Relaxed structures: InAl2C

In InAl2C, a fraction x of the C atoms was replaced by B. Every composition used one cell of 12 atoms with 3 of these sites, and the atoms and the lattice relaxed.

InAl2C (C2/m), relaxed in PBEsol (our DFT code):
{"group": "C2/m", "cell": {"a": 5.463, "b": 3.154, "c": 7.571, "beta": 103.9}, "sites": [["Al", "4i", 0.1204, 0, 0.3611], ["C", "2d", 0, 0.5, 0.5], ["In", "2a", 0, 0, 0]]}

InAl2C (C2/m), relaxed in vdW-DF2 (VASP):
{"group": "C2/m", "cell": {"a": 5.653, "b": 3.263, "c": 7.725, "beta": 104.13}, "sites": [["Al", "4i", 0.1209, 0, 0.3629], ["C", "2d", 0, 0.5, 0.5], ["In", "2a", 0, 0, 0]]}

InAl2C (C2/m), relaxed in r2SCAN (our DFT code):
{"group": "C2/m", "cell": {"a": 5.496, "b": 3.174, "c": 7.56, "beta": 103.98}, "sites": [["Al", "4i", 0.1207, 0, 0.3617], ["C", "2d", 0, 0.5, 0.5], ["In", "2a", 0, 0, 0]]}

InAl2C (C2/m), relaxed in HSE06 (our DFT code):
{"group": "C2/m", "cell": {"a": 5.482, "b": 3.166, "c": 7.561, "beta": 103.93}, "sites": [["Al", "4i", 0.1207, 0, 0.3616], ["C", "2d", 0, 0.5, 0.5], ["In", "2a", 0, 0, 0]]}

In3Al6BC2 (C2/m), relaxed in vdW-DF2 (VASP):
{"group": "C2/m", "cell": {"a": 5.775, "b": 9.989, "c": 7.783, "beta": 104.49}, "sites": [["Al", "4i", 0.1184, 0, 0.3694], ["Al", "8j", 0.1248, 0.3314, 0.3695], ["B", "2d", 0, 0.5, 0.5], ["C", "4h", 0, 0.1667, 0.5], ["In", "2a", 0, 0, 0], ["In", "4g", 0, 0.3297, 0]]}

In3Al6BC2 (C2/m), relaxed in r2SCAN (our DFT code):
{"group": "C2/m", "cell": {"a": 5.623, "b": 9.712, "c": 7.635, "beta": 104.82}, "sites": [["Al", "4i", 0.1156, 0, 0.3681], ["Al", "8j", 0.1233, 0.3307, 0.3677], ["B", "2d", 0, 0.5, 0.5], ["C", "4h", 0, 0.1667, 0.5], ["In", "2a", 0, 0, 0], ["In", "4g", 0, 0.3283, 0]]}

In3Al6BC2 (C2/m), relaxed in HSE06 (our DFT code):
{"group": "C2/m", "cell": {"a": 5.608, "b": 9.686, "c": 7.648, "beta": 104.79}, "sites": [["Al", "4i", 0.115, 0, 0.368], ["Al", "8j", 0.1233, 0.3305, 0.3675], ["B", "2d", 0, 0.5, 0.5], ["C", "4h", 0, 0.1667, 0.5], ["In", "2a", 0, 0, 0], ["In", "4g", 0, 0.3288, 0]]}

In3Al6B2C (C2/m), relaxed in r2SCAN (our DFT code):
{"group": "C2/m", "cell": {"a": 5.81, "b": 9.944, "c": 7.821, "beta": 111.19}, "sites": [["Al", "4i", 0.1093, 0, 0.3692], ["Al", "8j", 0.101, 0.3371, 0.3729], ["B", "4h", 0, 0.1668, 0.5], ["C", "2d", 0, 0.5, 0.5], ["In", "2a", 0, 0, 0], ["In", "4g", 0, 0.3381, 0]]}

In3Al6B2C (C2/m), relaxed in HSE06 (our DFT code):
{"group": "C2/m", "cell": {"a": 5.804, "b": 9.909, "c": 7.696, "beta": 109.73}, "sites": [["Al", "4i", 0.2327, 0.5, 0.6329], ["Al", "8j", 0.2193, 0.1624, 0.6279], ["B", "4h", 0, 0.3332, 0.5], ["C", "2c", 0, 0, 0.5], ["In", "2a", 0, 0, 0], ["In", "4g", 0, 0.3364, 0]]}

InAl2B (C2/m), relaxed in PBEsol (our DFT code):
{"group": "C2/m", "cell": {"a": 6.024, "b": 3.438, "c": 6.774, "beta": 101.61}, "sites": [["Al", "4i", 0.1946, 0.5, 0.6349], ["B", "2c", 0, 0, 0.5], ["In", "2a", 0, 0, 0]]}

InAl2B (C2/m), relaxed in r2SCAN (our DFT code):
{"group": "C2/m", "cell": {"a": 6.013, "b": 3.42, "c": 7.328, "beta": 107.57}, "sites": [["Al", "4i", 0.2129, 0.5, 0.6279], ["B", "2c", 0, 0, 0.5], ["In", "2a", 0, 0, 0]]}

InAl2B (C2/m), relaxed in HSE06 (our DFT code):
{"group": "C2/m", "cell": {"a": 6.02, "b": 3.435, "c": 7.083, "beta": 105.07}, "sites": [["Al", "4i", 0.2044, 0.5, 0.6295], ["B", "2c", 0, 0, 0.5], ["In", "2a", 0, 0, 0]]}
